Relaxed structures: InP

Films of InP with (10-10) faces were cut to different thicknesses. Each has the bulk's composition, and bare surfaces. The in-plane lattice was held at the bulk's, and all atoms relaxed.

The (10-10) surface of InP (P63mc), 3.6 Å film, relaxed in PBEsol (VASP):
4
Lattice="4.1493 0 0 0 6.8112 0 0 0 14.1977" pbc="T T F"
P 2.075 4.405 6.183
In 0 3.255 6.97
In 2.075 6.66 7.228
P 0 0.999 8.014

The (10-10) surface of InP (P63mc), 7.2 Å film, relaxed in PBEsol (VASP):
8
Lattice="4.1493 0 0 0 6.8112 0 0 0 17.7907" pbc="T T F"
P 2.075 4.237 6.211
In 2.075 6.535 7.077
In 0 3.573 7.526
P 0 0.973 7.765
P 0 4.379 10.026
In 0 0.167 10.265
In 2.075 3.129 10.714
P 2.075 0.832 11.58

The (10-10) surface of InP (P63mc), 10.8 Å film, relaxed in PBEsol (VASP):
12
Lattice="4.1493 0 0 0 6.8112 0 0 0 21.3836" pbc="T T F"
P 2.075 4.184 6.227
In 2.075 6.487 7.052
In 0 3.545 7.562
P 0 0.945 7.726
P 0 4.33 10.025
In 0 0.08 10.168
In 2.075 3.486 11.215
P 2.075 0.924 11.359
P 2.075 4.351 13.658
In 2.075 0.14 13.822
In 0 3.081 14.332
P 0 0.779 15.157

The (10-10) surface of InP (P63mc), 14.4 Å film, relaxed in PBEsol (VASP):
16
Lattice="4.1493 0 0 0 6.8112 0 0 0 24.9766" pbc="T T F"
P 2.075 4.158 6.234
In 2.075 6.465 7.043
In 0 3.53 7.576
P 0 0.926 7.714
P 0 4.303 10.04
In 0 0.046 10.147
In 2.075 3.477 11.249
P 2.075 0.92 11.322
In 2.075 0.072 13.728
P 2.075 4.326 13.655
In 0 3.452 14.829
P 0 0.897 14.937
P 0 4.332 17.263
In 0 0.124 17.401
In 2.075 3.059 17.934
P 2.075 0.752 18.743
